Relaxed structures: ZrSiO4

Films of ZrSiO4 with (001) faces were cut to different thicknesses. Each has the bulk's composition, and bare surfaces. The in-plane lattice was held at the bulk's, and all atoms relaxed.

The (001) surface of ZrSiO4 (I41/a), 5.2 Å film, relaxed in PBEsol (GPAW):
12
Lattice="4.7395 0 0 0 4.7395 0 0 0 17.259" pbc="T T F"
O 1.419 1.193 6.49
O 3.32 3.546 6.49
Si 2.37 2.37 7.197
Zr 0 0 7.397
O 3.575 1.549 8.05
O 1.165 3.19 8.05
O 1.165 0.821 9.209
O 3.575 3.919 9.209
Zr 0 2.37 9.861
Si 2.37 0 10.062
O 3.32 1.177 10.768
O 1.419 3.563 10.768

The (001) surface of ZrSiO4 (I41/a), 7.8 Å film, relaxed in PBEsol (GPAW):
18
Lattice="4.7395 0 0 0 4.7395 0 0 0 19.8748" pbc="T T F"
O 1.418 1.205 6.475
O 3.321 3.535 6.475
Si 2.37 2.37 7.195
Zr 0 0 7.377
O 3.559 1.547 8.071
O 1.181 3.192 8.071
O 1.114 0.779 9.157
O 3.625 3.961 9.157
Si 2.37 0 9.937
Zr 0 2.37 9.937
O 3.149 1.255 10.718
O 1.591 3.484 10.718
O 0.822 1.189 11.804
O 3.917 3.551 11.804
Zr 2.37 2.37 12.497
Si 0 0 12.68
O 3.575 0.952 13.399
O 1.165 3.788 13.399

The (001) surface of ZrSiO4 (I41/a), 10.5 Å film, relaxed in PBEsol (GPAW):
24
Lattice="4.7395 0 0 0 4.7395 0 0 0 22.4907" pbc="T T F"
O 1.418 1.207 6.473
O 3.322 3.532 6.473
Si 2.37 2.37 7.196
Zr 0 0 7.375
O 3.557 1.548 8.075
O 1.182 3.191 8.075
O 1.117 0.775 9.146
O 3.623 3.964 9.146
Si 2.37 0 9.93
Zr 0 2.37 9.932
O 3.136 1.242 10.742
O 1.603 3.498 10.742
O 0.766 1.242 11.749
O 3.973 3.498 11.749
Si 0 0 12.56
Zr 2.37 2.37 12.559
O 3.487 0.775 13.344
O 1.253 3.964 13.344
O 1.188 1.548 14.415
O 3.552 3.191 14.415
Zr 2.37 0 15.115
Si 0 2.37 15.295
O 3.788 1.207 16.018
O 0.952 3.532 16.018
